Relaxed structures: YbMg2SbBi

A uniaxial stress strained YbMg2SbBi along [0001]. Positive strain is tensile. The atoms and the rest of the lattice relaxed, so that the only stress is the imposed one.

YbMg2SbBi (P3m1), relaxed in SCAN (VASP):
{"group": "P3m1", "cell": {"a": 4.67, "c": 7.528}, "sites": [["Bi", "1c", "2/3", "1/3", 0.2357], ["Mg", "1a", 0, 0, 0.3737], ["Mg", "1c", "2/3", "1/3", 0.6344], ["Sb", "1a", 0, 0, 0.7594], ["Yb", "1b", "1/3", "2/3", 0.9969]]}

YbMg2SbBi (P3m1), -0.75% uniaxial strain along [0001], relaxed in PBE (VASP) (doubtful):
{"group": "P3m1", "cell": {"a": 4.727, "c": 7.548}, "sites": [["Bi", "1c", "2/3", "1/3", 0.2359], ["Mg", "1a", 0, 0, 0.3731], ["Mg", "1c", "2/3", "1/3", 0.634], ["Sb", "1a", 0, 0, 0.7595], ["Yb", "1b", "1/3", "2/3", 0.9976]]}

YbMg2SbBi (P3m1), -0.75% uniaxial strain along [0001], relaxed in SCAN (VASP):
{"group": "P3m1", "cell": {"a": 4.677, "c": 7.472}, "sites": [["Bi", "1c", "2/3", "1/3", 0.2349], ["Mg", "1a", 0, 0, 0.3729], ["Mg", "1c", "2/3", "1/3", 0.6354], ["Sb", "1a", 0, 0, 0.7601], ["Yb", "1b", "1/3", "2/3", 0.9968]]}

YbMg2SbBi (P3m1), -1.5% uniaxial strain along [0001], relaxed in PBE (VASP):
{"group": "P3m1", "cell": {"a": 4.734, "c": 7.491}, "sites": [["Bi", "1c", "2/3", "1/3", 0.2351], ["Mg", "1a", 0, 0, 0.3722], ["Mg", "1c", "2/3", "1/3", 0.6348], ["Sb", "1a", 0, 0, 0.7602], ["Yb", "1b", "1/3", "2/3", 0.9976]]}

YbMg2SbBi (P3m1), -1.5% uniaxial strain along [0001], relaxed in SCAN (VASP):
{"group": "P3m1", "cell": {"a": 4.684, "c": 7.415}, "sites": [["Bi", "1c", "2/3", "1/3", 0.2342], ["Mg", "1a", 0, 0, 0.3721], ["Mg", "1c", "2/3", "1/3", 0.6363], ["Sb", "1a", 0, 0, 0.7609], ["Yb", "1b", "1/3", "2/3", 0.9965]]}

YbMg2SbBi (P3m1), -2.25% uniaxial strain along [0001], relaxed in PBE (VASP) (doubtful):
{"group": "P3m1", "cell": {"a": 4.742, "c": 7.434}, "sites": [["Bi", "1c", "2/3", "1/3", 0.2344], ["Mg", "1a", 0, 0, 0.3712], ["Mg", "1c", "2/3", "1/3", 0.6358], ["Sb", "1a", 0, 0, 0.7609], ["Yb", "1b", "1/3", "2/3", 0.9976]]}

YbMg2SbBi (P3m1), -2.25% uniaxial strain along [0001], relaxed in SCAN (VASP):
{"group": "P3m1", "cell": {"a": 4.692, "c": 7.359}, "sites": [["Bi", "1c", "2/3", "1/3", 0.2334], ["Mg", "1a", 0, 0, 0.371], ["Mg", "1c", "2/3", "1/3", 0.6372], ["Sb", "1a", 0, 0, 0.7616], ["Yb", "1b", "1/3", "2/3", 0.9967]]}

YbMg2SbBi (P3m1), -2.25% uniaxial strain along [0001], other dimensions held, relaxed in PBE (VASP) (doubtful):
{"group": "P3m1", "cell": {"a": 4.719, "c": 7.434}, "sites": [["Bi", "1c", "2/3", "1/3", 0.2343], ["Mg", "1a", 0, 0, 0.3718], ["Mg", "1c", "2/3", "1/3", 0.6352], ["Sb", "1a", 0, 0, 0.761], ["Yb", "1b", "1/3", "2/3", 0.9976]]}

YbMg2SbBi (P3m1), -2.25% uniaxial strain along [0001], other dimensions held, relaxed in SCAN (VASP):
{"group": "P3m1", "cell": {"a": 4.67, "c": 7.359}, "sites": [["Bi", "1c", "2/3", "1/3", 0.2335], ["Mg", "1a", 0, 0, 0.3715], ["Mg", "1c", "2/3", "1/3", 0.6368], ["Sb", "1a", 0, 0, 0.7618], ["Yb", "1b", "1/3", "2/3", 0.9965]]}
